Relaxed structures: Sb2S3

In Sb2S3, a fraction x of the S atoms was replaced by Te. Every composition used one cell of 20 atoms with 12 of these sites, and the atoms and the lattice relaxed.

Sb8Te3S9 (Pm), relaxed in rVV10:
{"group": "Pm", "cell": {"a": 11.382, "b": 4.027, "c": 12.172, "beta": 90.59}, "sites": [["S", "1a", 0.0576, 0, 0.8882], ["S", "1a", 0.1328, 0, 0.5392], ["S", "1a", 0.3755, 0, 0.0391], ["S", "1a", 0.4341, 0, 0.372], ["S", "1b", 0.1814, 0.5, 0.2916], ["S", "1b", 0.5498, 0.5, 0.61], ["S", "1b", 0.6329, 0.5, 0.965], ["S", "1b", 0.8779, 0.5, 0.4562], ["S", "1b", 0.9516, 0.5, 0.1186], ["Sb", "1a", 0.0318, 0, 0.3554], ["Sb", "1a", 0.4764, 0, 0.857], ["Sb", "1a", 0.6586, 0, 0.5215], ["Sb", "1a", 0.8379, 0, 0.0287], ["Sb", "1b", 0.1696, 0.5, 0.9796], ["Sb", "1b", 0.3206, 0.5, 0.4601], ["Sb", "1b", 0.5281, 0.5, 0.1461], ["Sb", "1b", 0.9758, 0.5, 0.6424], ["Te", "1a", 0.7013, 0, 0.2327], ["Te", "1a", 0.8033, 0, 0.7245], ["Te", "1b", 0.303, 0.5, 0.7722]]}

Sb8Te5S7 (Pm), relaxed in r2SCAN+D3(BJ):
{"group": "Pm", "cell": {"a": 11.419, "b": 4.009, "c": 12.711, "beta": 90.22}, "sites": [["S", "1a", 0.4361, 0, 0.3585], ["S", "1a", 0.8016, 0, 0.6781], ["S", "1b", 0.1737, 0.5, 0.291], ["S", "1b", 0.3265, 0.5, 0.8205], ["S", "1b", 0.622, 0.5, 0.9771], ["S", "1b", 0.8773, 0.5, 0.4476], ["S", "1b", 0.951, 0.5, 0.1035], ["Sb", "1a", 0.0348, 0, 0.3566], ["Sb", "1a", 0.4679, 0, 0.886], ["Sb", "1a", 0.6699, 0, 0.5216], ["Sb", "1a", 0.8389, 0, 0.0266], ["Sb", "1b", 0.1728, 0.5, 0.9652], ["Sb", "1b", 0.329, 0.5, 0.4393], ["Sb", "1b", 0.5489, 0.5, 0.1596], ["Sb", "1b", 0.9523, 0.5, 0.6287], ["Te", "1a", 0.0457, 0, 0.8502], ["Te", "1a", 0.1433, 0, 0.5581], ["Te", "1a", 0.3535, 0, 0.0803], ["Te", "1a", 0.7214, 0, 0.2281], ["Te", "1b", 0.5334, 0.5, 0.6232]]}

Sb8Te5S7 (Pm), relaxed in rVV10:
{"group": "Pm", "cell": {"a": 11.435, "b": 4.094, "c": 12.89, "beta": 90.09}, "sites": [["S", "1a", 0.4429, 0, 0.3579], ["S", "1a", 0.7975, 0, 0.6807], ["S", "1b", 0.1728, 0.5, 0.287], ["S", "1b", 0.3272, 0.5, 0.8187], ["S", "1b", 0.6293, 0.5, 0.9769], ["S", "1b", 0.872, 0.5, 0.4474], ["S", "1b", 0.9539, 0.5, 0.1036], ["Sb", "1a", 0.0353, 0, 0.3556], ["Sb", "1a", 0.4667, 0, 0.8855], ["Sb", "1a", 0.6668, 0, 0.5187], ["Sb", "1a", 0.8382, 0, 0.0249], ["Sb", "1b", 0.1687, 0.5, 0.9676], ["Sb", "1b", 0.3314, 0.5, 0.4391], ["Sb", "1b", 0.5527, 0.5, 0.1605], ["Sb", "1b", 0.9482, 0.5, 0.6294], ["Te", "1a", 0.0434, 0, 0.8476], ["Te", "1a", 0.1475, 0, 0.5593], ["Te", "1a", 0.3504, 0, 0.0828], ["Te", "1a", 0.7259, 0, 0.2323], ["Te", "1b", 0.5292, 0.5, 0.6244]]}

Sb8Te5S7 (Pm), relaxed in r2SCAN+rVV10:
{"group": "Pm", "cell": {"a": 11.423, "b": 4.013, "c": 12.724, "beta": 90.22}, "sites": [["S", "1a", 0.4366, 0, 0.3585], ["S", "1a", 0.8016, 0, 0.678], ["S", "1b", 0.1741, 0.5, 0.2907], ["S", "1b", 0.3262, 0.5, 0.8206], ["S", "1b", 0.6219, 0.5, 0.9773], ["S", "1b", 0.8773, 0.5, 0.4475], ["S", "1b", 0.9508, 0.5, 0.1037], ["Sb", "1a", 0.0352, 0, 0.3565], ["Sb", "1a", 0.4676, 0, 0.8861], ["Sb", "1a", 0.6699, 0, 0.5212], ["Sb", "1a", 0.8387, 0, 0.0266], ["Sb", "1b", 0.1725, 0.5, 0.9654], ["Sb", "1b", 0.3293, 0.5, 0.4394], ["Sb", "1b", 0.5488, 0.5, 0.1598], ["Sb", "1b", 0.9523, 0.5, 0.6286], ["Te", "1a", 0.0457, 0, 0.8501], ["Te", "1a", 0.1437, 0, 0.5581], ["Te", "1a", 0.3532, 0, 0.0805], ["Te", "1a", 0.7214, 0, 0.2282], ["Te", "1b", 0.5335, 0.5, 0.6233]]}

Sb8Te11S (Pm), relaxed in rVV10:
{"group": "Pm", "cell": {"a": 12.173, "b": 4.302, "c": 13.166, "beta": 90.72}, "sites": [["S", "1a", 0.818, 0, 0.6912], ["Sb", "1a", 0.0467, 0, 0.3589], ["Sb", "1a", 0.4473, 0, 0.8583], ["Sb", "1a", 0.6812, 0, 0.5386], ["Sb", "1a", 0.8307, 0, 0.0246], ["Sb", "1b", 0.1586, 0.5, 0.9699], ["Sb", "1b", 0.3438, 0.5, 0.484], ["Sb", "1b", 0.544, 0.5, 0.1379], ["Sb", "1b", 0.9506, 0.5, 0.6373], ["Te", "1a", 0.0325, 0, 0.8637], ["Te", "1a", 0.1328, 0, 0.5638], ["Te", "1a", 0.3508, 0, 0.0575], ["Te", "1a", 0.4593, 0, 0.3761], ["Te", "1a", 0.698, 0, 0.2167], ["Te", "1b", 0.205, 0.5, 0.2925], ["Te", "1b", 0.2932, 0.5, 0.7792], ["Te", "1b", 0.5578, 0.5, 0.6439], ["Te", "1b", 0.638, 0.5, 0.9383], ["Te", "1b", 0.8562, 0.5, 0.4354], ["Te", "1b", 0.9555, 0.5, 0.132]]}

Sb2Te3 (Pnma), relaxed in rVV10:
{"group": "Pnma", "cell": {"a": 13.145, "b": 4.332, "c": 12.307}, "sites": [["Sb", "4c", 0.0245, 0.25, 0.1662], ["Sb", "4c", 0.1402, 0.75, 0.454], ["Te", "4c", 0.0599, 0.25, 0.6408], ["Te", "4c", 0.1316, 0.75, 0.0461], ["Te", "4c", 0.2152, 0.25, 0.3005]]}
